Relaxed structures: PdNb2S6

In PdNb2S6, one Nb atom in 6 was replaced by Ti, Mo or W. All runs used one cell of 27 atoms, in which the atoms and the lattice relaxed.

Ti substituting for Nb in PdNb2S6 (C2/m), 1 in 6, relaxed in r2SCAN+D3(BJ):
27
Lattice="-5.9048 -4.8747 -0.0514 -5.9048 4.8747 -0.0514 4.3698 0 -8.941" pbc="T T T"
Pd -7.434 -0.001 -9.038
Pd -1.529 1.626 -8.987
S 0.485 -1.625 -7.857
S -5.403 -0.002 -7.89
S 0.502 1.627 -7.838
S -8.36 -0.002 -6.889
S -2.455 -1.625 -6.842
S -2.455 1.627 -6.837
Nb -6.528 -1.625 -6.404
Nb -0.618 -0.001 -6.351
Nb -6.523 1.625 -6.403
S -5.42 -3.252 -4.879
S -5.42 0.002 -4.879
S -5.42 3.25 -4.893
S -2.019 -3.239 -4.161
S -2.019 -0.011 -4.161
S -2.024 3.25 -4.158
Ti -0.906 -1.625 -2.677
Nb -6.828 0.018 -2.684
Nb -0.923 1.607 -2.633
S -4.997 -1.625 -2.203
S -5.002 1.632 -2.195
S 0.903 -0.007 -2.143
S -7.94 -1.625 -1.197
S -2.003 -0.024 -1.155
S -7.908 1.649 -1.207
Pd -5.911 -1.625 -0.053

Ti substituting for Nb in PdNb2S6 (C2/m), 1 in 6, relaxed in rVV10:
27
Lattice="-5.9549 -4.9336 -0.0418 -5.9549 4.9336 -0.0418 4.4226 0 -9.0884" pbc="T T T"
Pd -7.482 0 -9.166
Pd -1.527 1.644 -9.124
S 0.522 -1.645 -7.968
S -5.417 -0.002 -7.991
S 0.538 1.646 -7.949
S -8.425 -0.001 -6.979
S -2.469 -1.645 -6.944
S -2.47 1.646 -6.937
Nb -6.572 -1.645 -6.494
Nb -0.61 -0.001 -6.451
Nb -6.565 1.645 -6.493
S -5.448 3.289 -4.96
S -5.447 -3.291 -4.946
S -5.447 0.002 -4.946
S -2.038 -3.278 -4.223
S -2.038 -0.011 -4.223
S -2.043 3.289 -4.221
Ti -0.915 -1.645 -2.715
Nb -6.882 0.018 -2.713
Nb -0.928 1.627 -2.671
S -5.028 -1.645 -2.23
S 0.918 -0.01 -2.18
S -5.037 1.655 -2.222
S -8.023 -1.645 -1.214
S -2.037 -0.024 -1.182
S -7.992 1.668 -1.224
Pd -5.96 -1.645 -0.044

Mo substituting for Nb in PdNb2S6 (C2/m), 1 in 6, relaxed in r2SCAN+D3(BJ):
27
Lattice="-5.914 -4.8811 -0.0608 -5.914 4.8811 -0.0608 4.3611 0 -8.8755" pbc="T T T"
Pd -1.54 -1.627 -8.932
S -5.449 -0.001 -7.867
S 0.491 -1.627 -7.773
S 0.465 1.628 -7.806
S -8.405 0.004 -6.856
S -2.492 -1.627 -6.797
S -2.491 1.623 -6.795
Nb -6.576 -1.627 -6.39
Nb -6.586 1.627 -6.387
Nb -0.672 0 -6.326
S -5.439 -3.261 -4.891
S -5.439 0.007 -4.891
S -5.48 3.254 -4.851
S -2.016 -3.222 -4.081
S -2.016 -0.032 -4.081
S -2.022 3.254 -4.103
Nb -6.793 0.011 -2.673
Mo -0.869 -1.627 -2.6
Nb -0.879 1.616 -2.612
S -4.971 -1.627 -2.202
S -4.99 1.655 -2.204
S 0.924 -0.028 -2.144
S -7.927 -1.627 -1.198
S -2.023 -0.046 -1.177
S -7.937 1.673 -1.238
Pd -5.926 1.638 -0.073
Pd -0.013 -0.011 -0.012

Mo substituting for Nb in PdNb2S6 (C2/m), 1 in 6, relaxed in rVV10:
27
Lattice="-5.9741 -4.9328 -0.0521 -5.9741 4.9328 -0.0521 4.42 0 -9.0238" pbc="T T T"
Pd -1.542 -1.644 -9.071
S -5.475 -0.001 -7.971
S 0.525 -1.644 -7.884
S 0.5 1.645 -7.919
S -8.484 0.004 -6.951
S -2.511 -1.644 -6.9
S -2.509 1.64 -6.899
Nb -6.63 -1.644 -6.482
Nb -6.64 1.644 -6.477
Nb -0.666 0 -6.425
S -5.475 -3.295 -4.955
S -5.475 0.006 -4.955
S -5.513 3.289 -4.915
S -2.046 3.289 -4.17
S -2.044 -3.259 -4.15
S -2.044 -0.03 -4.15
Nb -6.861 0.012 -2.705
Nb -0.887 1.632 -2.653
Mo -0.875 -1.644 -2.64
S -5.014 -1.644 -2.229
S 0.943 -0.025 -2.18
S -5.031 1.669 -2.232
S -8.033 1.688 -1.254
S -8.022 -1.644 -1.216
S -2.059 -0.044 -1.202
Pd -5.986 1.653 -0.064
Pd -0.011 -0.009 -0.012

W substituting for Nb in PdNb2S6 (C2/m), 1 in 6, relaxed in r2SCAN+D3(BJ):
27
Lattice="-5.9189 -4.8872 -0.06 -5.9189 4.8872 -0.06 4.3659 0 -8.8788" pbc="T T T"
Pd -1.543 -1.629 -8.933
S -5.453 -0.001 -7.866
S 0.489 -1.629 -7.775
S 0.466 1.63 -7.806
S -8.409 0.004 -6.858
S -2.491 -1.629 -6.797
S -2.49 1.625 -6.798
Nb -6.583 -1.629 -6.39
Nb -6.592 1.629 -6.389
Nb -0.673 0 -6.329
S -5.448 -3.262 -4.893
S -5.448 0.004 -4.893
S -5.48 3.258 -4.854
S -2.009 -3.224 -4.078
S -2.009 -0.034 -4.078
S -2.025 3.258 -4.1
Nb -6.797 0.001 -2.671
W -0.873 -1.629 -2.609
Nb -0.878 1.628 -2.611
S -4.974 -1.629 -2.198
S 0.918 -0.039 -2.151
S -5.001 1.668 -2.212
S -7.934 -1.629 -1.196
S -2.02 -0.049 -1.18
S -7.939 1.678 -1.24
Pd -5.928 1.645 -0.069
Pd -5.928 4.871 -0.069

W substituting for Nb in PdNb2S6 (C2/m), 1 in 6, relaxed in rVV10:
27
Lattice="-5.9755 -4.9401 -0.0499 -5.9755 4.9401 -0.0499 4.4245 0 -9.031" pbc="T T T"
Pd -1.542 -1.647 -9.074
S -5.472 0 -7.971
S 0.526 -1.647 -7.889
S 0.503 1.647 -7.921
S -8.48 0.004 -6.954
S -2.506 -1.647 -6.902
S -2.504 1.643 -6.904
Nb -6.629 -1.647 -6.482
Nb -6.638 1.646 -6.48
Nb -0.662 0 -6.43
S -5.478 -3.297 -4.957
S -5.478 0.003 -4.957
S -5.508 3.293 -4.918
S -2.048 3.293 -4.169
S -2.036 -3.262 -4.149
S -2.036 -0.032 -4.149
Nb -6.862 0 -2.702
Nb -0.887 1.646 -2.652
W -0.882 -1.647 -2.65
S -5.014 -1.647 -2.225
S 0.935 -0.036 -2.188
S -5.04 1.682 -2.238
S -8.032 1.694 -1.255
S -8.027 -1.647 -1.213
S -2.056 -0.047 -1.205
Pd -5.984 1.66 -0.059
Pd -5.984 4.927 -0.059
